Relaxed structures: Hf2AsP

Films of Hf2AsP with (11-20) faces were cut to different thicknesses. Each has the bulk's composition, and bare surfaces. Indices refer to the conventional cell of the ordered crystal (P63/mmc). The in-plane lattice was held at the bulk's, and all atoms relaxed.

The (11-20) surface of Hf2AsP (P63/mmc), 3.7 Å film, relaxed in PBEsol:
16
Lattice="12.4776 0 0 0 6.369 0 0 0 14.8386" pbc="T T F"
As 9.358 0.19 6.05
As 3.119 6.179 6.05
P 0 3.185 6.271
P 6.239 3.185 6.271
Hf 1.555 1.505 7.312
Hf 4.684 1.505 7.312
Hf 7.794 4.864 7.312
Hf 10.922 4.864 7.312
Hf 7.794 1.68 7.527
Hf 10.922 1.68 7.527
Hf 1.555 4.689 7.527
Hf 4.684 4.689 7.527
P 0 0 8.567
P 6.239 0 8.567
As 3.119 2.994 8.789
As 9.358 3.375 8.789

The (11-20) surface of Hf2AsP (P63/mmc), 5.5 Å film, relaxed in PBEsol:
24
Lattice="12.4776 0 0 0 6.369 0 0 0 16.6772" pbc="T T F"
As 9.358 0.84 6.356
P 0 3.185 6.37
P 6.239 3.185 6.37
As 3.119 5.529 6.356
Hf 1.406 1.135 6.739
Hf 4.833 1.135 6.739
Hf 7.644 5.234 6.739
Hf 11.072 5.234 6.739
P 0 0 8.339
P 6.239 0 8.339
Hf 7.693 1.992 8.339
Hf 11.024 1.992 8.339
As 3.119 2.266 8.339
As 9.358 4.103 8.339
Hf 1.454 4.377 8.339
Hf 4.785 4.377 8.339
Hf 1.406 1.135 9.938
Hf 4.833 1.135 9.938
Hf 7.644 5.234 9.938
Hf 11.072 5.234 9.938
As 9.358 0.84 10.321
P 0 3.185 10.308
P 6.239 3.185 10.308
As 3.119 5.529 10.321

The (11-20) surface of Hf2AsP (P63/mmc), 7.4 Å film, relaxed in PBEsol:
32
Lattice="12.4776 0 0 0 6.369 0 0 0 18.5157" pbc="T T F"
P 0 3.185 6.292
P 6.239 3.185 6.292
As 9.358 0.799 6.385
As 3.119 5.57 6.385
Hf 1.389 1.131 6.847
Hf 4.85 1.131 6.847
Hf 7.628 5.238 6.847
Hf 11.089 5.238 6.847
Hf 7.674 2.066 8.19
Hf 11.043 2.066 8.19
Hf 1.435 4.303 8.19
Hf 4.804 4.303 8.19
As 3.119 2.207 8.425
As 9.358 4.162 8.425
P 0 0 8.517
P 6.239 0 8.517
P 0 3.185 9.999
P 6.239 3.185 9.999
As 9.358 0.977 10.091
As 3.119 5.392 10.091
Hf 1.435 1.119 10.325
Hf 4.804 1.119 10.325
Hf 7.674 5.25 10.325
Hf 11.043 5.25 10.325
Hf 7.628 2.053 11.669
Hf 11.089 2.053 11.669
Hf 1.389 4.316 11.669
Hf 4.85 4.316 11.669
As 3.119 2.386 12.13
As 9.358 3.983 12.13
P 0 0 12.224
P 6.239 0 12.224

The (11-20) surface of Hf2AsP (P63/mmc), 9.2 Å film, relaxed in PBEsol:
40
Lattice="12.4776 0 0 0 6.369 0 0 0 20.3543" pbc="T T F"
P 0 3.185 6.33
P 6.239 3.185 6.33
As 9.358 0.855 6.369
As 3.119 5.514 6.369
Hf 1.438 1.148 6.777
Hf 4.801 1.148 6.777
Hf 7.676 5.221 6.777
Hf 11.04 5.221 6.777
Hf 7.67 2.037 8.225
Hf 11.047 2.037 8.225
Hf 1.431 4.332 8.225
Hf 4.808 4.332 8.225
P 0 0 8.365
P 6.239 0 8.365
As 3.119 2.22 8.421
As 9.358 4.149 8.421
Hf 1.38 1.039 10.177
Hf 4.858 1.039 10.177
As 9.358 1.058 10.177
P 0 3.185 10.177
P 6.239 3.185 10.177
As 3.119 5.311 10.177
Hf 7.619 5.33 10.177
Hf 11.097 5.33 10.177
As 3.119 2.22 11.933
As 9.358 4.149 11.933
P 0 0 11.989
P 6.239 0 11.989
Hf 7.67 2.037 12.13
Hf 11.047 2.037 12.13
Hf 1.431 4.332 12.13
Hf 4.808 4.332 12.13
Hf 1.438 1.148 13.578
Hf 4.801 1.148 13.578
Hf 7.676 5.221 13.578
Hf 11.04 5.221 13.578
As 9.358 0.855 13.985
P 0 3.185 14.024
P 6.239 3.185 14.024
As 3.119 5.514 13.985
